IrCo (Pm)

The starting structure is that of Ir (Fm-3m), with 1/2 of the Ir replaced by Co in one ordered arrangement.

How was it computed?
PBE: plane-wave DFT (VASP), gave the structure
PET-OMat-S: machine-learned potential, relaxed for itself

Computing times, on virtual CPUs of a shared server
Method | k-points | One run
PBE (VASP) | 9×14×6 | 2.1 min on 8 CPUs
PET-OMat-S | n/a | under 1 s on 1 CPU
One run is the wall time to compute the 6-atom cell from scratch, at fixed geometry with those k-points, plus any analysis of its bands, orbitals and charges, which differs between methods.

The density of states is a broadened average over interpolated bands, and can be 20% or more from the value at the Fermi level itself. Bulk IrCo was computed with parallel spins. At its relaxed geometry under PBE, one antiparallel start ends about 100 meV per magnetic atom higher, and no other order was tried.

Where are the atoms?
The crystal is monoclinic (Pm). Its primitive cell in POSCAR format:
IrCo
1.0
-0.0268 4.5709 0
0 0 -2.6666
-6.3645 -0.0004 0
Co Ir
3 3
Direct
0.0018 0 0.9884
0.6742 0 0.6699
0.1563 0.5 0.6743
0.5009 0.5 0.9884
0.8356 0.5 0.3388
0.3312 0 0.3402

What does the calculation predict?
Property | Method and value
Formation energy (eV/atom) | PBE gives 0.052, PET-OMat-S gives 0.054
Spin moment per atom (μB) | PBE gives 0.86
Volume per atom (Å³) | PBE gives 12.93, PET-OMat-S gives 12.92
Bulk modulus (GPa) | PET-OMat-S gives 210
Density of states at E_F (states/eV per atom) | PBE gives 1.35

It has no band gap in PBE, and the states at the Fermi level are mainly Co d and Ir d.

What has been measured?
A sample of this composition has been made, with a cell that fits Fm-3m (Filatov et al., 2008).

What is known of its stability?
At 0 K, PET-OMat-S finds no imaginary vibration in a supercell of 48 atoms. In PBE it is unstable against its elements.